Relaxed structures: Mo4S3Te5

The amount of As in Mo4S3Te5 was varied, by putting it in place of one S atom (site 3 of 3) in cells of 48 and 24 atoms. In each cell the atoms and the lattice relaxed.

As substituting for S (site 3 of 3) in Mo4S3Te5 (Cm), 8.33% As, relaxed in r2SCAN+rVV10:
48
Lattice="-6.8188 1.0638 5.7897 -6.8261 -1.0825 -5.7946 1.6845 -13.96 -0.0416" pbc="T T T"
Te -5.156 -9.486 -4.823
Te -5.15 -13.026 -4.182
S -5.111 -5.814 -3.932
Mo -6.818 -4.229 -3.294
Mo -8.58 -10.889 -2.488
Mo -5.128 -10.888 -2.487
Mo -1.737 -10.895 -2.469
S -10.279 -9.26 -1.905
S -3.433 -9.251 -1.906
As -6.854 -9.075 -1.941
Te -10.231 -2.091 -1.641
Te -6.819 -2.085 -1.638
Te -3.406 -2.082 -1.638
S -6.851 -12.183 -1.357
S -10.264 -12.238 -1.338
S -3.436 -12.229 -1.335
Te -10.225 -5.682 -0.994
Te -6.814 -5.676 -0.99
Te -3.402 -5.673 -0.993
Mo -11.934 -3.698 -0.29
Mo -8.523 -3.692 -0.288
Mo -5.111 -3.687 -0.287
Mo -1.699 -3.686 -0.286
Mo -10.267 -10.392 0.204
Mo -6.846 -10.377 0.224
Mo -3.43 -10.38 0.205
Mo -0.026 -10.375 0.192
Te -8.561 -8.423 0.976
Te -5.143 -8.416 0.979
Te -1.73 -8.409 0.968
Te -11.936 -1.457 1.233
Te -8.524 -1.45 1.233
Te -5.11 -1.446 1.234
Te -1.7 -1.445 1.236
Te -8.558 -11.96 1.616
Te -5.133 -11.955 1.617
Te -1.725 -11.946 1.612
S -8.516 -4.742 1.857
S -5.105 -4.738 1.857
S -1.692 -4.738 1.861
Mo -10.226 -3.16 2.492
Mo -6.813 -3.153 2.493
Mo -3.402 -3.152 2.495
Mo -5.144 -9.825 3.323
S -6.853 -8.188 3.874
Te -6.816 -1.014 4.153
S -6.846 -11.163 4.447
Te -6.808 -4.605 4.797

As substituting for S (site 3 of 3) in Mo4S3Te5 (Cm), 8.33% As, relaxed in rVV10:
48
Lattice="-6.9263 1.0662 5.8766 -6.9339 -1.0929 -5.8804 1.7029 -14.0015 -0.05" pbc="T T T"
Te -5.246 -9.497 -4.878
Te -5.237 -13.095 -4.233
S -5.192 -5.851 -4.014
Mo -6.926 -4.25 -3.366
Mo -8.725 -10.93 -2.507
Mo -5.213 -10.927 -2.506
Mo -1.771 -10.932 -2.486
As -6.971 -9.081 -1.957
S -10.449 -9.281 -1.917
S -3.495 -9.268 -1.918
Te -10.396 -2.08 -1.682
Te -6.929 -2.072 -1.679
Te -3.461 -2.067 -1.68
S -6.966 -12.24 -1.367
S -10.433 -12.303 -1.345
S -3.496 -12.289 -1.343
Te -10.386 -5.735 -1.033
Te -6.921 -5.722 -1.028
Te -3.455 -5.723 -1.031
Mo -12.124 -3.721 -0.312
Mo -8.66 -3.71 -0.311
Mo -5.19 -3.703 -0.31
Mo -1.727 -3.703 -0.31
Mo -10.436 -10.431 0.217
Mo -6.962 -10.411 0.238
Mo -3.491 -10.415 0.218
Mo -0.033 -10.408 0.204
Te -8.705 -8.428 1.011
Te -5.232 -8.419 1.013
Te -1.766 -8.411 1
Te -12.126 -1.441 1.232
Te -8.661 -1.431 1.232
Te -5.192 -1.425 1.233
Te -1.728 -1.422 1.234
Te -1.758 -12.006 1.647
Te -8.699 -12.023 1.652
Te -5.221 -12.016 1.653
S -8.651 -4.775 1.861
S -5.185 -4.769 1.861
S -1.718 -4.766 1.865
Mo -10.388 -3.177 2.508
Mo -6.921 -3.169 2.507
Mo -3.456 -3.165 2.509
Mo -5.232 -9.857 3.393
S -6.969 -8.2 3.948
Te -6.925 -0.996 4.198
S -6.96 -11.218 4.525
Te -6.916 -4.65 4.843

As substituting for S (site 3 of 3) in Mo4S3Te5 (Cm), 16.7% As, relaxed in r2SCAN+rVV10:
24
Lattice="-3.4172 1.075 5.8062 -3.4173 -1.0742 -5.8065 1.7102 -13.8905 -0.0615" pbc="T T T"
Te -1.717 -12.958 -4.201
S -1.713 -5.802 -3.949
Mo -3.417 -4.215 -3.305
Mo -1.688 -10.82 -2.497
As -3.416 -9.025 -1.953
Te -3.416 -2.074 -1.641
S -3.416 -12.121 -1.371
S 0.001 -12.166 -1.339
Te -3.417 -5.659 -1.004
Te 0 -5.661 -1.003
Mo -5.127 -3.678 -0.289
Mo -1.707 -3.68 -0.289
Mo -3.416 -10.313 0.207
Mo 0.001 -10.308 0.185
Te -5.123 -8.353 0.965
Te -1.709 -8.353 0.965
Te -5.126 -1.436 1.235
Te -1.707 -1.438 1.235
Te -1.698 -11.884 1.605
S -1.704 -4.728 1.858
Mo -3.417 -3.145 2.493
Mo -1.726 -9.746 3.309
S -3.416 -8.114 3.883
Te -3.417 -1.002 4.16

As substituting for S (site 3 of 3) in Mo4S3Te5 (Cm), 16.7% As, relaxed in rVV10:
24
Lattice="-3.4713 1.0749 5.8955 -3.4712 -1.0747 -5.8955 1.736 -13.946 -0.0528" pbc="T T T"
Te -1.744 -13.035 -4.238
S -1.74 -5.828 -4.037
Mo -3.471 -4.225 -3.38
Mo -1.712 -10.871 -2.5
As -3.471 -9.043 -1.949
Te -3.471 -2.054 -1.682
S -3.471 -12.191 -1.365
S 0 -12.242 -1.329
Te -3.471 -5.698 -1.046
Te 0 -5.704 -1.047
Mo -5.21 -3.69 -0.314
Mo -1.732 -3.69 -0.314
Mo -3.471 -10.363 0.239
Mo 0 -10.358 0.217
Te -5.205 -8.372 1.018
Te -1.737 -8.372 1.018
Te -5.207 -1.41 1.234
Te -1.734 -1.412 1.234
Te -1.727 -11.961 1.657
S -1.731 -4.753 1.859
Mo -3.471 -3.156 2.507
Mo -1.758 -9.796 3.396
S -3.471 -8.144 3.979
Te -3.471 -0.981 4.207
